Crystal record: C10H8Br2F2Sb2Pd (P-1)

This crystal was derived from C10H8Br2Cl2N2Pt (P-1) by replacing N by Sb, then replacing Cl by F, then replacing Pt by Pd.

The geometry is from rVV10 (our DFT code, 420 eV cutoff) under symmetry constraints. Single-point runs followed with the hybrid HSE06 (our DFT code).

Computing times, on virtual CPUs of a shared AMD EPYC server
Method | k-points | One run
rVV10 (our DFT code) | 8×4×3 | 1.8 min on 1 CPU
r2SCAN+rVV10 (VASP) | 8×4×3 | not given
HSE06 (our DFT code) | 8×4×3 | 1.9 min on 6 CPUs
PBEsol+DMFT (w2dynamics) | 10×4×4 | not given
One run is the wall time to compute the 25-atom cell from scratch, at fixed geometry with those k-points, plus any analysis of its bands, orbitals and charges, which differs between methods. DMFT's k-points and times are for primitive cells, which can have fewer atoms, and one run covers its bands and all the iterations of its loop.

The formation energy's elemental references include the Br2 molecule and diamond-cubic C. HSE06 tends to make a metal's bands too wide and its moments too large, so a GGA is often nearer to measurement. The density of states is a broadened average over interpolated bands, and can be 20% or more from the value at the Fermi level itself.

data_C10H8Br2F2Sb2Pd
_symmetry_space_group_name_H-M 'P-1'
_symmetry_Int_Tables_number 2
_cell_length_a 3.909
_cell_length_b 8.808
_cell_length_c 9.819
_cell_angle_alpha 100.72
_cell_angle_beta 91.48
_cell_angle_gamma 90.93
loop_
_atom_site_label
_atom_site_fract_x
_atom_site_fract_y
_atom_site_fract_z
H1 0.2536 0.0151 0.5856
H2 0.3839 0.5036 0.6033
H3 0.3362 0.4237 0.1779
H4 0.2219 0.5949 0.0125
C1 0.3441 0.125 0.6466
C2 0.3266 0.2602 0.5961
C3 0.4279 0.4111 0.6608
C4 0.4139 0.5459 0.2069
C5 0.347 0.6407 0.1123
Sb1 0.5143 0.1263 0.8513
F1 0.9336 0.2056 0.1272
Br1 0.1416 0.2431 0.4061
Pd1 0 0 0

Method | Formation energy (eV/atom) | Volume per atom (Å³) | Density of states within 0.4 eV of E_F (states/eV per atom)
rVV10 | −0.085 | 13.28 | 0.16
HSE06 | n/a | n/a | 0.12

It has no band gap in rVV10. It has none in HSE06 either. Dynamical mean-field theory (PBEsol+DMFT in w2dynamics; U = 5.2 eV and J = 0.7 eV on Pd d; a static U of 3 eV on Br p and 12 eV on F p and 2 eV on Sb p) describes the paramagnet at 600 K. Such results depend on U and J, and some true Mott insulators stay metals. The paramagnet is a Fermi liquid. It has a mass enhancement of 1.3 and no large unscreened d moment.